Relaxed structures: Cd2OS

One point defect at a time was put into Cd2OS: O vacancy; S vacancy; Cd vacancy (4-fold site). The perfect cell has 32 atoms. Its lattice was held, and the atoms relaxed.

Cd2OS (Cmc21), relaxed in r2SCAN:
{"group": "Cmc2_1", "cell": {"a": 3.659, "b": 13.643, "c": 6.089}, "sites": [["Cd", "4a", 0, 0.0643, 0.998], ["Cd", "4a", 0, 0.3306, 0.057], ["O", "4a", 0, 0.0796, 0.6399], ["S", "4a", 0, 0.3189, 0.6332]]}

A neutral O vacancy in Cd2OS (Cmc21), 32-atom cell, relaxed in r2SCAN:
31
Lattice="5.489 -6.8215 0 1.8297 6.8215 6.0887 -1.8297 -6.8215 6.0887" pbc="T T T"
Cd 3.82 -4.427 0.382
O 5.563 -5.739 0.856
S 1.849 -2.607 0.859
Cd 1.788 -6.006 2.625
Cd 5.531 -5.955 3.051
Cd 3.654 -9.132 3.322
Cd 1.861 -2.332 3.482
Cd 5.444 -2.318 3.551
O 1.822 -7.878 3.827
S 0.023 -4.406 3.795
S 3.602 -4.444 3.773
O -0.001 -1.114 3.887
S 1.843 2.453 3.919
O 3.636 -1.052 4.078
Cd 1.82 -7.7 5.986
Cd 0.008 -0.882 6.069
Cd 1.881 5.917 6.104
Cd 3.619 -0.535 6.24
Cd 0.049 -4.495 6.397
Cd 3.62 -4.528 6.372
Cd 1.75 2.338 6.498
S 1.851 -2.506 6.837
S 5.439 -2.424 6.816
O 5.439 -5.736 6.948
S 3.653 -9.207 7.01
O 1.821 -5.783 6.963
Cd 1.832 -5.985 9.131
Cd 5.454 -5.967 9.139
Cd 1.829 -2.308 9.42
S 3.651 -4.354 9.993
O 0.015 -1.106 10.012

A neutral O vacancy in Cd2OS (Cmc21), 32-atom cell, relaxed in PBEsol:
31
Lattice="5.4373 -6.7646 0 1.8124 6.7646 6.0707 -1.8124 -6.7646 6.0707" pbc="T T T"
Cd 3.734 -4.445 0.382
O 5.505 -5.707 0.861
S 1.831 -2.604 0.874
Cd 1.781 -5.933 2.621
Cd 5.487 -5.886 3.051
Cd 3.622 -9.059 3.297
Cd 1.847 -2.298 3.46
Cd 5.393 -2.3 3.506
O 1.806 -7.797 3.815
S 3.57 -4.38 3.766
S 0.031 -4.346 3.78
O -0.004 -1.095 3.887
S 1.83 2.459 3.923
O 3.61 -1.028 4.068
Cd 1.803 -7.661 5.974
Cd -0.002 -0.894 6.066
Cd 1.861 5.843 6.089
Cd 3.596 -0.537 6.228
Cd 3.59 -4.489 6.333
Cd 0.038 -4.456 6.354
Cd 1.755 2.299 6.474
S 1.845 -2.489 6.82
S 5.379 -2.42 6.805
O 1.801 -5.738 6.937
O 5.393 -5.693 6.938
S 3.613 -9.175 6.982
Cd 1.816 -5.909 9.102
Cd 5.398 -5.895 9.126
Cd 1.814 -2.284 9.371
S 3.614 -4.292 9.979
O 0.014 -1.09 9.982

A neutral S vacancy in Cd2OS (Cmc21), 32-atom cell, relaxed in r2SCAN:
31
Lattice="5.489 -6.8215 0 1.8297 6.8215 6.0887 -1.8297 -6.8215 6.0887" pbc="T T T"
Cd 3.781 -4.698 0.309
O 5.603 -5.815 0.823
Cd 5.506 -5.859 3.014
Cd 1.845 -5.95 3.116
Cd 1.835 -2.106 3.075
Cd 3.612 -9.064 3.384
Cd 5.534 -2.243 3.459
S 0.013 -4.252 3.701
S 3.64 -4.253 3.774
O -0.008 -1.029 3.852
O 3.656 -1.015 3.864
O 1.805 -7.889 4.01
S 1.853 2.495 3.954
Cd -0.105 -0.953 6.043
Cd 3.685 -0.839 6.049
Cd 1.436 -7.895 6.267
Cd 0.028 -4.552 6.301
Cd 2.289 5.707 6.29
Cd 3.624 -4.559 6.354
Cd 1.721 2.177 6.497
S 3.507 -9.307 6.933
O 1.819 -5.77 6.867
S 1.838 -2.435 6.899
S 5.605 -2.413 6.872
O 5.385 -5.815 6.983
O 3.671 1.162 6.979
Cd 1.826 -5.875 9.044
Cd 5.475 -5.96 9.199
Cd 1.825 -2.259 9.468
S 3.654 -4.316 9.963
O 0.038 -1.068 10.125

A neutral S vacancy in Cd2OS (Cmc21), 32-atom cell, relaxed in PBEsol:
31
Lattice="5.4373 -6.7646 0 1.8124 6.7646 6.0707 -1.8124 -6.7646 6.0707" pbc="T T T"
Cd 3.743 -4.659 0.303
O 5.558 -5.773 0.831
Cd 5.452 -5.788 3.016
Cd 1.818 -2.07 2.978
Cd 1.826 -5.894 3.118
Cd 3.576 -8.993 3.359
Cd 5.483 -2.225 3.432
S 0.015 -4.196 3.689
S 3.599 -4.193 3.763
O -0.006 -1.018 3.834
O 3.62 -1 3.844
O 1.786 -7.823 4.022
S 1.835 2.498 3.961
Cd -0.089 -0.968 6.018
Cd 3.639 -0.849 6.022
Cd 1.437 -7.845 6.266
Cd 0.028 -4.505 6.26
Cd 3.592 -4.519 6.315
Cd 2.251 5.644 6.285
Cd 1.706 2.161 6.476
S 3.482 -9.252 6.922
O 1.798 -5.727 6.852
S 1.825 -2.441 6.895
S 5.541 -2.416 6.86
O 5.332 -5.781 6.967
O 3.636 1.14 6.968
Cd 1.806 -5.801 9.023
Cd 5.428 -5.898 9.178
Cd 1.806 -2.246 9.436
S 3.623 -4.264 9.949
O 0.039 -1.054 10.116
